Relaxed structures from a DFT study of interstitial H in AlN (P63mc)

They can include metastable forms, forms that only their symmetry keeps from distorting, and reference structures, such as a clean host or a free molecule. Many lattices were held, and may come from another functional.

A supercell with the defect (36 Al, 1 H and 36 N atoms, charge +1), relaxed in r2SCAN:
73
Lattice="9.3154 0 0 4.6577 8.0673 0 0 0 9.952" pbc="T T T"
Al 6.21 1.793 0.023
Al 4.658 4.482 0.023
Al 7.763 4.482 0.023
Al 10.868 4.493 0.018
Al 9.325 7.166 0.018
Al 12.411 7.166 0.018
Al 1.552 0.897 1.679
N 3.131 1.807 1.851
N 6.208 1.787 1.919
N 9.284 1.807 1.851
N 4.652 4.482 1.919
N 7.763 4.482 1.919
N 10.866 4.475 1.915
N 6.208 7.137 1.851
N 9.309 7.172 1.915
N 12.422 7.171 1.914
Al 4.653 0.895 2.505
Al 7.766 0.895 2.505
Al 3.101 3.583 2.505
Al 6.21 3.586 2.501
Al 9.319 3.583 2.505
Al 4.658 6.279 2.505
Al 7.762 6.279 2.505
Al 10.868 6.275 2.5
H 1.557 0.893 3.641
N 4.649 0.905 4.405
N 7.776 0.905 4.405
N 3.107 3.575 4.405
N 6.213 3.588 4.394
N 9.318 3.576 4.405
N 4.671 6.284 4.405
N 7.755 6.283 4.405
N 10.87 6.277 4.394
N 1.556 0.898 4.654
Al 6.211 1.797 4.979
Al 4.661 4.48 4.979
Al 7.76 4.48 4.979
Al 10.868 4.484 4.985
Al 9.317 7.171 4.985
Al 12.419 7.171 4.985
Al 3.151 1.819 5.067
Al 9.271 1.819 5.065
Al 6.211 7.119 5.067
N 6.208 1.794 6.874
N 4.658 4.478 6.874
N 7.758 4.478 6.874
N 10.866 4.483 6.88
N 9.316 7.167 6.88
N 12.415 7.167 6.88
N 3.103 1.791 6.961
N 9.313 1.791 6.96
N 6.208 7.168 6.961
Al 1.552 0.896 7.536
Al 4.68 0.885 7.473
Al 7.74 0.885 7.473
Al 3.106 3.611 7.473
Al 6.21 3.586 7.472
Al 9.314 3.611 7.473
Al 4.636 6.261 7.473
Al 7.784 6.261 7.473
Al 10.868 6.275 7.474
N 4.687 0.885 9.361
N 7.738 0.885 9.36
N 3.11 3.618 9.361
N 6.213 3.588 9.378
N 9.316 3.618 9.36
N 4.635 6.26 9.361
N 7.79 6.26 9.361
N 10.87 6.277 9.375
N 1.555 0.899 9.537
Al 3.206 1.851 9.891
Al 9.215 1.851 9.89
Al 6.21 7.055 9.891

A supercell with the defect (96 Al, 1 H and 96 N atoms, charge +1), relaxed in r2SCAN:
193
Lattice="12.4205 0 0 6.2102 10.7565 0 0 0 14.928" pbc="T T T"
Al 6.228 1.794 0.01
Al 9.298 1.794 0.01
Al 4.667 4.497 0.01
Al 7.763 4.482 0.011
Al 10.859 4.497 0.01
Al 13.973 4.495 0.004
Al 6.202 7.156 0.01
Al 9.323 7.156 0.01
Al 12.423 7.172 0.011
Al 15.524 7.172 0.011
Al 10.88 9.853 0.004
Al 13.973 9.858 0.011
Al 17.067 9.854 0.004
Al 1.553 0.896 1.664
N 3.133 1.809 1.841
N 12.392 1.809 1.841
N 7.763 9.827 1.841
N 6.208 1.791 1.908
N 9.317 1.791 1.909
N 4.655 4.481 1.908
N 7.762 4.482 1.909
N 10.87 4.481 1.908
N 13.973 4.476 1.903
N 6.209 7.173 1.908
N 9.315 7.173 1.908
N 12.42 7.171 1.909
N 15.525 7.171 1.909
N 10.863 9.863 1.903
N 13.973 9.86 1.909
N 17.083 9.863 1.903
Al 4.657 0.894 2.497
Al 7.763 0.895 2.5
Al 10.869 0.894 2.497
Al 3.103 3.586 2.497
Al 6.21 3.586 2.499
Al 9.315 3.586 2.499
Al 12.423 3.586 2.497
Al 4.657 6.275 2.5
Al 7.763 6.274 2.499
Al 10.869 6.275 2.5
Al 13.973 6.275 2.498
Al 6.209 8.966 2.497
Al 9.317 8.966 2.497
Al 12.42 8.964 2.498
Al 15.526 8.964 2.498
H 1.551 0.896 3.621
N 4.65 0.901 4.396
N 7.763 0.896 4.397
N 10.877 0.901 4.396
N 3.105 3.577 4.396
N 6.209 3.585 4.397
N 9.317 3.585 4.397
N 12.421 3.577 4.396
N 4.658 6.275 4.397
N 7.763 6.277 4.397
N 10.869 6.275 4.397
N 13.974 6.27 4.397
N 6.218 8.969 4.396
N 9.308 8.969 4.396
N 12.416 8.967 4.397
N 15.531 8.967 4.397
N 1.553 0.897 4.634
Al 6.214 1.793 4.988
Al 9.312 1.793 4.988
Al 4.66 4.485 4.988
Al 7.763 4.482 4.986
Al 10.866 4.485 4.988
Al 13.973 4.479 4.994
Al 6.208 7.168 4.988
Al 9.317 7.168 4.988
Al 12.421 7.172 4.986
Al 15.525 7.172 4.986
Al 10.866 9.861 4.994
Al 13.973 9.859 4.986
Al 17.08 9.861 4.994
Al 3.154 1.821 5.053
Al 12.372 1.821 5.054
Al 7.763 9.804 5.053
N 3.111 1.796 6.929
N 6.207 1.79 6.886
N 9.317 1.79 6.887
N 12.413 1.796 6.93
N 4.654 4.48 6.886
N 7.762 4.481 6.882
N 10.871 4.48 6.887
N 13.973 4.477 6.894
N 6.209 7.174 6.887
N 9.316 7.174 6.887
N 12.42 7.171 6.882
N 15.525 7.171 6.882
N 7.762 9.852 6.93
N 10.863 9.862 6.894
N 13.973 9.859 6.882
N 17.082 9.862 6.894
Al 1.553 0.896 7.51
Al 4.665 0.894 7.499
Al 7.763 0.895 7.472
Al 10.861 0.895 7.499
Al 3.107 3.593 7.499
Al 6.211 3.586 7.473
Al 9.314 3.586 7.473
Al 12.419 3.593 7.499
Al 4.656 6.275 7.473
Al 7.763 6.274 7.473
Al 10.869 6.275 7.473
Al 13.973 6.277 7.473
Al 6.205 8.958 7.499
Al 9.321 8.958 7.499
Al 12.423 8.963 7.473
Al 15.524 8.963 7.473
N 1.553 0.897 9.407
N 4.658 0.898 9.396
N 7.763 0.896 9.37
N 10.869 0.898 9.396
N 3.106 3.585 9.396
N 6.212 3.587 9.37
N 9.315 3.587 9.37
N 12.421 3.585 9.396
N 4.657 6.276 9.37
N 7.763 6.274 9.37
N 10.869 6.276 9.37
N 13.974 6.277 9.37
N 6.212 8.964 9.396
N 9.315 8.964 9.396
N 12.423 8.963 9.37
N 15.525 8.963 9.37
Al 3.105 1.793 9.984
Al 6.217 1.797 9.96
Al 9.309 1.797 9.96
Al 12.42 1.793 9.984
Al 4.664 4.486 9.96
Al 7.763 4.482 9.96
Al 10.861 4.486 9.96
Al 13.973 4.491 9.964
Al 6.21 7.163 9.96
Al 9.315 7.163 9.961
Al 12.421 7.171 9.959
Al 15.525 7.171 9.959
Al 7.763 9.86 9.984
Al 10.875 9.856 9.964
Al 13.973 9.86 9.959
Al 17.071 9.856 9.964
N 3.1 1.789 11.904
N 6.216 1.797 11.856
N 9.309 1.797 11.856
N 12.425 1.789 11.904
N 4.664 4.485 11.856
N 7.762 4.482 11.86
N 10.86 4.485 11.856
N 13.973 4.49 11.858
N 6.211 7.163 11.856
N 9.314 7.163 11.856
N 12.42 7.17 11.858
N 15.526 7.17 11.859
N 7.762 9.866 11.904
N 10.875 9.855 11.858
N 13.973 9.86 11.859
N 17.07 9.855 11.858
Al 4.679 0.888 12.43
Al 7.763 0.896 12.446
Al 10.847 0.888 12.43
Al 3.109 3.608 12.43
Al 6.213 3.587 12.448
Al 9.312 3.587 12.448
Al 12.417 3.608 12.43
Al 4.657 6.275 12.446
Al 7.763 6.271 12.448
Al 10.869 6.275 12.446
Al 13.973 6.282 12.448
Al 6.193 8.949 12.43
Al 9.333 8.949 12.43
Al 12.427 8.96 12.448
Al 15.52 8.96 12.448
Al 1.553 0.896 12.48
N 4.69 0.886 14.324
N 7.763 0.893 14.345
N 10.837 0.886 14.324
N 3.112 3.619 14.324
N 6.21 3.586 14.349
N 9.316 3.586 14.349
N 12.415 3.619 14.324
N 4.655 6.277 14.345
N 7.763 6.276 14.349
N 10.872 6.277 14.345
N 13.974 6.28 14.347
N 6.185 8.942 14.324
N 9.342 8.942 14.324
N 12.426 8.962 14.347
N 15.522 8.962 14.347
N 1.553 0.897 14.501
Al 3.21 1.854 14.855
Al 12.315 1.854 14.855
Al 7.763 9.739 14.855

A supercell with the defect (36 Al, 1 H and 36 N atoms, charge +1), relaxed in HSE06 with r2SCAN's correction to the forces for the k-mesh:
73
Lattice="9.3133 0 0 4.6567 8.0656 0 0 0 9.9491" pbc="T T T"
Al 6.209 1.793 0.023
Al 4.657 4.481 0.023
Al 7.761 4.481 0.023
Al 10.866 4.492 0.018
Al 9.323 7.164 0.018
Al 12.409 7.164 0.018
Al 1.552 0.896 1.675
N 3.129 1.806 1.85
N 6.206 1.787 1.919
N 9.283 1.806 1.85
N 4.651 4.48 1.919
N 7.762 4.48 1.919
N 10.863 4.474 1.914
N 6.206 7.136 1.85
N 9.307 7.17 1.914
N 12.419 7.17 1.914
Al 4.652 0.894 2.504
Al 7.765 0.894 2.504
Al 3.101 3.582 2.504
Al 6.209 3.584 2.5
Al 9.317 3.582 2.504
Al 4.657 6.277 2.504
Al 7.76 6.277 2.504
Al 10.865 6.273 2.499
H 1.552 0.896 3.643
N 4.648 0.904 4.404
N 7.775 0.904 4.404
N 3.106 3.574 4.404
N 6.211 3.587 4.393
N 9.316 3.574 4.404
N 4.67 6.282 4.404
N 7.753 6.282 4.404
N 10.868 6.275 4.393
N 1.555 0.898 4.652
Al 6.209 1.796 4.977
Al 4.66 4.479 4.977
Al 7.758 4.479 4.977
Al 10.866 4.483 4.983
Al 9.315 7.169 4.983
Al 12.416 7.169 4.983
Al 3.15 1.819 5.066
Al 9.268 1.819 5.066
Al 6.209 7.117 5.066
N 6.206 1.794 6.872
N 4.657 4.477 6.872
N 7.756 4.477 6.872
N 10.863 4.482 6.878
N 9.314 7.165 6.878
N 12.412 7.165 6.878
N 3.103 1.791 6.96
N 9.31 1.791 6.96
N 6.206 7.166 6.96
Al 1.552 0.896 7.531
Al 4.68 0.884 7.471
Al 7.738 0.884 7.471
Al 3.106 3.611 7.471
Al 6.209 3.584 7.47
Al 9.312 3.611 7.471
Al 4.635 6.259 7.471
Al 7.783 6.259 7.471
Al 10.865 6.273 7.472
N 4.687 0.885 9.358
N 7.736 0.885 9.358
N 3.109 3.618 9.358
N 6.211 3.587 9.376
N 9.314 3.618 9.358
N 4.634 6.258 9.358
N 7.789 6.258 9.358
N 10.868 6.275 9.372
N 1.555 0.898 9.533
Al 3.206 1.851 9.886
Al 9.212 1.851 9.886
Al 6.209 7.053 9.886

A supercell with the defect (36 Al, 1 H and 36 N atoms, charge +1), relaxed in PBEsol with r2SCAN's correction to the forces for the k-mesh:
73
Lattice="9.3391 0 0 4.6695 8.0879 0 0 0 9.9644" pbc="T T T"
Al 6.226 1.798 0.023
Al 4.67 4.493 0.023
Al 7.783 4.493 0.023
Al 10.896 4.504 0.019
Al 9.349 7.184 0.019
Al 12.443 7.184 0.019
Al 1.556 0.898 1.68
N 3.139 1.812 1.854
N 6.223 1.791 1.923
N 9.307 1.812 1.854
N 4.664 4.493 1.923
N 7.783 4.493 1.923
N 10.893 4.486 1.919
N 6.223 7.153 1.854
N 9.332 7.189 1.919
N 12.453 7.189 1.919
Al 4.665 0.897 2.508
Al 7.786 0.897 2.508
Al 3.109 3.592 2.508
Al 6.226 3.594 2.503
Al 9.342 3.592 2.508
Al 4.67 6.295 2.508
Al 7.782 6.295 2.508
Al 10.895 6.29 2.502
H 1.557 0.899 3.637
N 4.661 0.907 4.412
N 7.796 0.907 4.412
N 3.115 3.585 4.412
N 6.229 3.597 4.4
N 9.342 3.585 4.412
N 4.683 6.3 4.412
N 7.775 6.3 4.412
N 10.898 6.293 4.4
N 1.559 0.901 4.661
Al 6.226 1.802 4.983
Al 4.673 4.492 4.983
Al 7.779 4.492 4.983
Al 10.896 4.496 4.989
Al 9.341 7.188 4.989
Al 12.451 7.188 4.989
Al 3.159 1.824 5.074
Al 9.294 1.824 5.074
Al 6.226 7.137 5.074
N 6.223 1.799 6.883
N 4.67 4.489 6.883
N 7.776 4.489 6.883
N 10.893 4.495 6.889
N 9.34 7.185 6.889
N 12.446 7.185 6.889
N 3.111 1.795 6.974
N 9.336 1.795 6.974
N 6.223 7.186 6.974
Al 1.556 0.898 7.546
Al 4.693 0.886 7.481
Al 7.758 0.886 7.481
Al 3.114 3.621 7.481
Al 6.226 3.594 7.481
Al 9.337 3.621 7.481
Al 4.647 6.276 7.481
Al 7.805 6.276 7.481
Al 10.895 6.29 7.483
N 4.702 0.886 9.373
N 7.756 0.886 9.373
N 3.117 3.63 9.373
N 6.229 3.597 9.391
N 9.34 3.63 9.373
N 4.645 6.275 9.373
N 7.813 6.275 9.373
N 10.898 6.293 9.388
N 1.559 0.901 9.549
Al 3.215 1.856 9.898
Al 9.238 1.856 9.898
Al 6.226 7.072 9.898
